FeSn4 (I4/mmm)

This crystal was built from MnSn4 (I4/mmm) by replacing Mn by Fe.

Method
Structure relaxed by PBEsol in a DFT program. Relaxed separately: the hybrid HSE06, the machine-learned potential PET-OMat-S and r2SCAN.

Computing times, on virtual CPUs of a shared AMD EPYC server
Method | k-points | One run
PBEsol | 6×5×6 | 52 s on 1 CPU
r2SCAN | 6×5×6 | 45 s on 1 CPU
HSE06 | 6×5×6 | 64 s on 8 CPUs
HSE12s | 6×5×6 | 76 s on 8 CPUs
PET-OMat-S | n/a | under 1 s on 1 CPU
PBEsol+DMFT (w2dynamics) | 8×8×8 | not given
One run is the wall time to compute the 10-atom cell from scratch, at fixed geometry with those k-points, plus any analysis of its bands, orbitals and charges, which differs between methods. DMFT's k-points and times are for primitive cells, which can have fewer atoms, and one run covers its bands and all the iterations of its loop.

The properties listed below are for a state with no moment on Fe. HSE06 tends to make a metal's bands too wide and its moments too large, so a GGA is often nearer to measurement. The density of states is a broadened average over interpolated bands, and can be 20% or more from the value at the Fermi level itself.

Structure
data_FeSn4
_symmetry_space_group_name_H-M 'I4/mmm'
_symmetry_Int_Tables_number 139
_cell_length_a 4.34
_cell_length_b 4.34
_cell_length_c 11.93
_cell_angle_alpha 90
_cell_angle_beta 90
_cell_angle_gamma 90
loop_
_atom_site_label
_atom_site_fract_x
_atom_site_fract_y
_atom_site_fract_z
Fe1 0 0 0
Sn1 0 0.5 0.1272

Stability
At 0 K, PBEsol finds a vibration that is very soft or unstable, though r2SCAN finds no imaginary vibration at the zone centre.

Properties
Property | PBEsol | HSE06 | PET-OMat-S | r2SCAN
Formation energy (eV/atom) | −0.006 | 0.333 | 0.048 | 0.213
Volume per atom (Å³) | 22.47 | 22.46 | 23.68 | 22.86
Bulk modulus (GPa) | 77 | n/a | 54 | 78
Density of states within 0.4 eV of E_F (states/eV per atom) | 0.62 | 0.28 | n/a | 0.53
Shear modulus (GPa) | 45 | n/a | 35 | 50
Debye temperature from elasticity (K) | 280 | n/a | 248 | 297

It has no band gap in PBEsol, and the states at the Fermi level are mainly Fe d and Sn p. It has none in HSE06 or HSE12s either. Dynamical mean-field theory (PBEsol+DMFT in w2dynamics; U = 6.6 eV and J = 0.82 eV on Fe d) describes the paramagnet at 600 K. Such results depend on U and J. The paramagnet is a Fermi liquid. It has a mass enhancement of 1.5 and no large unscreened d moment.